Crystal record: Ba2TaNbO7 (Amm2)

This crystal was modelled from Sr2Ta2O7 (Cmcm) by replacing 50% of the Ta by Nb in an ordered pattern, then replacing Sr by Ba.

The geometry is from r2SCAN (VASP, 520 eV cutoff) under symmetry constraints. Single-point runs followed with the hybrid HSE06 (VASP). Values from PBEsol (VASP) and the machine-learned potential SevenNet-l3i5 follow a separate relaxation.

Computing times, on virtual CPUs of a shared Intel Xeon server
Method | k-points | One run
r2SCAN (VASP) | 5×4×5 | 4.4 min on 8 CPUs
PBEsol (VASP) | 5×4×5 | 4.7 min on 6 CPUs
HSE06 (VASP) | 3×2×3 | 16 min on 16 CPUs
SevenNet-l3i5 | n/a | 1.5 s on 1 CPU
One run is the wall time to compute the 22-atom cell from scratch, at fixed geometry with those k-points, plus any analysis of its bands, orbitals and charges, which differs between methods.

Orthorhombic, Amm2 (No. 38), with a = 5.891 Å, b = 4.049 Å, c = 27.208 Å
O 4c (0.251, 0, 0.0001), 2a (0, 0, 0.5504), 2b (1/2, 0, 0.4498), 2a (0, 0, 0.3469), 2b (1/2, 0, 0.6526), 4c (0.253, 0, 0.8980), 4c (0.247, 0, 0.1020), 4c (0.229, 0, 0.7917), 4c (0.271, 0, 0.2084)
Ba 2a (0, 0, 0.7019), 2b (1/2, 0, 0.2988), 2a (0, 0, 0.4467), 2b (1/2, 0, 0.5525)
Nb 2a (0, 0, 0.8369), 2a (0, 0, 0.0570)
Ta 2b (1/2, 0, 0.1626), 2b (1/2, 0, 0.9433)

Ta has 6 O at 1.84 to 2.22 Å; Nb has 6 O at 1.82 to 2.23 Å.

Property | r2SCAN | HSE06 | PBEsol | SevenNet-l3i5
Band gap (eV) | 3.08 | 4.05 | 2.61 | n/a
Formation energy (eV/atom) | −3.277 | n/a | −3.086 | −2.913
Volume per atom (Å³) | 14.75 | n/a | 14.56 | 15.42
Harmonic-mean electron mass (m_e) | 0.957 | n/a | 0.795 | n/a

In r2SCAN the gap is direct; the valence edge is mainly O p; the conduction edge is mainly Nb d and Ta d.

At 0 K, SevenNet-l3i5 finds it unstable, with imaginary vibration at the zone centre (down to 51i cm⁻¹).